Magnetic moments of Ni7Zn5B3 (Pmma)

The starting structure is that of Ir7Zn5B3 (Pmma), with Ir replaced by Ni.

Method
VASP relaxed the atoms and the lattice in PBE, with PBE PAW potentials (B, Ni_pv, Zn), a 520 eV cutoff, Gaussian smearing of 0.1 eV and 3×10×3 k-points along the computed cell's own vectors. The spins are collinear and spin–orbit coupling is left out, so no moment has an orbital part. An atom's moment is the part within a sphere round it, so the atoms' moments needn't add up to the cell's.

Computing times, on virtual CPUs of a shared server
Method | k-points | Work | Runs | Total CPU time
PBE (VASP) | 3×10×3 | 1 cell of 30 atoms, relaxed | 5 | 8.6 h
A total includes any relaxation, mostly from another method's geometry, and further runs for band edges, spin states, other properties or references, whose cells and meshes can differ.

The PBE formation energy is against the pure elements, each relaxed by the same method, and has no fitted corrections. In a test on known compounds, such values lay typically 0.05 eV per atom from measured enthalpies, and over 0.18 in one case of ten. It doesn't show whether the crystal is stable against other compounds.

Structure
The crystal is orthorhombic (Pmma). Its 30-atom cell in POSCAR format:
Ni7Zn5B3
1.0
10.9608 0 0
0 2.7214 0
0 0 10.742
B Ni Zn
6 14 10
Direct
0.25 0.5 0.9725
0.75 0.5 0.0275
0.3878 0.5 0.411
0.6122 0.5 0.589
0.1122 0.5 0.411
0.8878 0.5 0.589
0.5 0 0.5
0 0 0.5
0.25 0 0.8315
0.75 0 0.1685
0.25 0 0.4558
0.75 0 0.5442
0.3643 0 0.0542
0.6357 0 0.9458
0.1357 0 0.0542
0.8643 0 0.9458
0.4332 0 0.2825
0.5668 0 0.7175
0.0668 0 0.2825
0.9332 0 0.7175
0.25 0.5 0.2238
0.75 0.5 0.7762
0.9502 0.5 0.1231
0.0498 0.5 0.8769
0.5498 0.5 0.1231
0.4502 0.5 0.8769
0.8658 0.5 0.3512
0.1342 0.5 0.6488
0.6342 0.5 0.3512
0.3658 0.5 0.6488

Spin moments in μB, in the same order of atoms:
PBE: 0.00 0.00 0.00 0.00 0.00 0.00 0.00 0.00 0.00 0.00 0.00 0.00 0.00 0.00 0.00 0.00 0.00 0.00 0.00 0.00 0.00 0.00 0.00 0.00 0.00 0.00 0.00 0.00 0.00 0.00

Results
Property | Method and value
Net spin moment of the 30-atom cell | PBE gives 0.00 μB
Formation energy | PBE gives −0.235 eV/atom
Volume | PBE gives 10.68 Å³ per atom

In PBE the state given has no atom with a moment of 0.1 μB or more, and no gap or one of under 0.1 eV. Its spins started with sizes of 1.5 μB on Ni. The crystal was first relaxed from a start with parallel spins, and two other patterns of signs were then tried at that geometry. Both ended with much the same moments as the first. An order that wasn't tried may lie lower. The relaxation kept the symmetry of the atoms and their starting spins. Any distortions of under 0.02 Å were then averaged out.